Tetragonal CsLaSn2S6 from first principles

This crystal was derived from RbLaTi2S6 (P4/mmm; itself made from BaTiO3 by substitution) by replacing Ti by Sn, then replacing Rb by Cs.

The geometry is from PBEsol (VASP, 450 eV cutoff) under symmetry constraints. Values from the machine-learned potential PET-OMat-S follow a separate relaxation.

Computing times, on virtual CPUs of a shared server
Method | k-points | One run
PBEsol (VASP) | 7×7×4 | 2.5 min on 2 CPUs
r2SCAN (VASP) | 7×7×4 | 6.1 min on 2 CPUs
PET-OMat-S | n/a | under 1 s on 1 CPU
One run is the wall time to compute the 10-atom cell from scratch, at fixed geometry with those k-points, plus any analysis of its bands, orbitals and charges, which differs between methods.

A machine-learned potential finds that this structure, once disturbed, distorts and gains at least 44 meV per atom. The density of states is a broadened average over interpolated bands, and can be 20% or more from the value at the Fermi level itself. The formation energy's elemental references include the S8 molecule. The k-mesh alone can make changes of about 3% in the density of states, so its trend here is hardly resolved.

The crystal is tetragonal (P4/mmm). Its primitive cell in fractional coordinates:
a, b, c = 4.939, 4.939, 10.156 Å; α, β, γ = 90°, 90°, 90°
S 0 0 0
S 0.5 0 0.8125
S 0 0.5 0.8125
S 0 0 0.5
S 0.5 0 0.1875
S 0 0.5 0.1875
Sn 0 0 0.7443
Sn 0 0 0.2557
Cs 0.5 0.5 0.5
La 0.5 0.5 0

Property | Method and value
Formation energy (eV/atom) | PBEsol gives −0.921, PET-OMat-S gives −0.853
Volume per atom (Å³) | PBEsol gives 24.77, PET-OMat-S gives 25.90
Bulk modulus (GPa) | PET-OMat-S gives 54
Density of states at E_F (states/eV per atom) | PBEsol gives 0.17

It has no band gap in PBEsol, and the states at the Fermi level are mainly S p.

At 0 K, PET-OMat-S finds it unstable, with imaginary vibration at the zone centre (down to 90i cm⁻¹).